Magnetic moments of SrNiBi4 (Pmma)

The starting structure is that of SrIrIn4 (Pmma), with Ir replaced by Ni, and In replaced by Bi.

Method
VASP relaxed the atoms and the lattice in PBE, with PBE PAW potentials (Ni_pv, Sr_sv, Bi), a 520 eV cutoff, Gaussian smearing of 0.1 eV and 3×7×3 k-points along the computed cell's own vectors. The spins are collinear and spin–orbit coupling is left out, so no moment has an orbital part. An atom's moment is the part within a sphere round it, so the atoms' moments needn't add up to the cell's.

Computing times, on virtual CPUs of a shared server
Method | k-points | Work | Runs | Total CPU time
PBE (VASP) | 3×7×3 | 1 cell of 12 atoms, relaxed | 9 | 7.7 h
A total includes any relaxation, mostly from another method's geometry, and further runs for band edges, spin states, other properties or references, whose cells and meshes can differ.

The atoms moved far, or the cell changed much in shape, as it relaxed. So its bonds may not be those of the starting structure. The PBE formation energy is against the pure elements, each relaxed by the same method, and has no fitted corrections. In a test on known compounds, such values lay typically 0.05 eV per atom from measured enthalpies, and over 0.18 in one case of ten. It doesn't show whether the crystal is stable against other compounds.

Results
Net spin moment of the 12-atom cell: PBE gives 0.00 μB
Formation energy: PBE gives −0.159 eV/atom
Volume: PBE gives 29.66 Å³ per atom

In PBE the state given has no atom with a moment of 0.1 μB or more, and no gap or one of under 0.1 eV. Its spins started with sizes of 1.5 μB on Ni. The crystal was first relaxed from a start with parallel spins, and two other patterns of signs were then tried at that geometry. Both ended with much the same moments as the first. An order that wasn't tried may lie lower. The relaxation kept the symmetry of the atoms and their starting spins. Any distortions of under 0.02 Å were then averaged out.

Structure
The crystal is orthorhombic, Pmma (No. 51), with a = 10.198 Å, b = 4.109 Å, c = 8.494 Å. These and the sites are of the conventional cell, and the computed one has 12 atoms.

Element | Site | Position | Spin moment in PBE (μB)
Ni | 2e | 3/4, 0, 0.2076 | 0.00
Sr | 2e | 1/4, 0, 0.3779 | 0.00
Bi | 4j | 0.0823, 1/2, 0.6681 | 0.00
Bi | 2f | 1/4, 1/2, 0.0252 | 0.00
Bi | 2a | 0, 0, 0 | 0.00